CaScSb2 (I4/mmm)

This crystal was derived from CaMgSb2 (Imm2) by replacing Mg by Sc.

PBEsol: plane-wave DFT (our DFT code), gave the structure
HSE06: hybrid DFT (VASP), at the PBEsol geometry
PET-OMAD-S: machine-learned potential, relaxed for itself
r2SCAN: meta-GGA DFT (our DFT code), relaxed for itself

Computing times, on virtual CPUs of a shared AMD EPYC server
Method | k-points | One run
PBEsol (our DFT code) | 9×9×9 | 76 s on 1 CPU
r2SCAN (our DFT code) | 9×9×9 | 62 s on 1 CPU
HSE06 (VASP) | 8×8×8 | not given
PET-OMAD-S | n/a | under 1 s on 1 CPU
One run is the wall time to compute the 8-atom cell from scratch, at fixed geometry with those k-points, plus any analysis of its bands, orbitals and charges, which differs between methods. HSE06 (VASP) takes its exact exchange from every second k-point along each axis.

HSE06 tends to make a metal's bands too wide and its moments too large, so a GGA is often nearer to measurement. The density of states is a broadened average over interpolated bands, and can be 20% or more from the value at the Fermi level itself.

The crystal is tetragonal, I4/mmm (No. 139), with a = 4.446 Å, c = 21.873 Å. Its sites are Sc 4d (0, 1/2, 1/4); Ca 4e (0, 0, 0.1088); Sb 4c (0, 1/2, 0), 4e (0, 0, 0.3342).

Property | PBEsol | HSE06 | PET-OMAD-S | r2SCAN
Formation energy (eV/atom) | −0.750 | n/a | −0.761 | −0.847
Volume per atom (Å³) | 27.02 | n/a | 26.89 | 28.54
Bulk modulus (GPa) | 40 | n/a | 40 | 36
Density of states at E_F (states/eV per atom) | 0.80 | 0.46 | n/a | 0.72
Shear modulus (GPa) | 23 | n/a | 25 | 22
Debye temperature from elasticity (K) | 233 | n/a | 246 | 233
Highest phonon at Γ (cm⁻¹) | 258 | n/a | 265 | 262

It has no band gap in PBEsol, and the states at the Fermi level are mainly Sc d and Sb p. It has none in HSE06 either.

At 0 K, PBEsol finds it unstable, with imaginary vibration at the zone centre (down to 55i cm⁻¹).